Computed properties of V2Al5Zn (Cmmm)

This crystal was modelled from VAl3 (I4/mmm) by replacing 16.7% of the Al by Zn in an ordered pattern.

Method
The DFT code relaxed the cell in PBEsol, with the DFT code's soft PAW datasets, plane waves to 420 eV, Gaussian smearing of 0.1 eV. A copy was also relaxed with the machine-learned potential MACE-MPA-0 and r2SCAN.

Computing times, on virtual CPUs of a shared AMD EPYC server
Method | k-points | One run
PBEsol | 8×8×7 | 28 s on 1 CPU
r2SCAN | 8×8×7 | 31 s on 1 CPU
MACE-MPA-0 | n/a | under 1 s on 1 CPU
PBEsol+DMFT (w2dynamics) | 8×8×6 | not given
One run is the wall time to compute the 8-atom cell from scratch, at fixed geometry with those k-points, plus any analysis of its bands, orbitals and charges, which differs between methods. DMFT's k-points and times are for primitive cells, which can have fewer atoms, and one run covers its bands and all the iterations of its loop.

The density of states is a broadened average over interpolated bands, and can be 20% or more from the value at the Fermi level itself.

Properties
Property | Method and value
Formation energy (eV/atom) | PBEsol gives −0.233, MACE-MPA-0 gives −0.214, r2SCAN gives −0.275
Volume per atom (Å³) | PBEsol gives 14.32, MACE-MPA-0 gives 14.24, r2SCAN gives 14.39
Bulk modulus (GPa) | PBEsol gives 128, MACE-MPA-0 gives 117, r2SCAN gives 132
Density of states within 0.4 eV of E_F (states/eV per atom) | PBEsol gives 0.47, r2SCAN gives 0.46
Shear modulus (GPa) | PBEsol gives 99, MACE-MPA-0 gives 70, r2SCAN gives 103
Debye temperature from elasticity (K) | PBEsol gives 643, MACE-MPA-0 gives 545, r2SCAN gives 658

It has no band gap in PBEsol, and the states at the Fermi level are mainly V d. Dynamical mean-field theory (PBEsol+DMFT in w2dynamics; U = 4.9 eV and J = 0.64 eV on V d) describes the paramagnet at 600 K. Such results depend on U and J. The paramagnet is a Fermi liquid. It has a mass enhancement of 1.4 and no large unscreened d moment.

Stability
At 0 K, PBEsol finds no imaginary vibration at the zone centre.

Structure
The crystal is orthorhombic (Cmmm). Its primitive cell in extended XYZ format, in Å:
8
Lattice="-1.865 -1.865 -4.1172 1.865 1.865 -4.1172 3.7303 -3.7303 0" pbc="T T T"
Zn 1.865 -1.865 0
Al 0 0 -4.117
Al 1.861 -3.726 -2.059
Al 1.87 -0.005 -2.059
Al 3.726 -1.861 -2.059
Al 0.005 -1.87 -2.059
V 0 0 0
V 1.865 -1.865 -4.117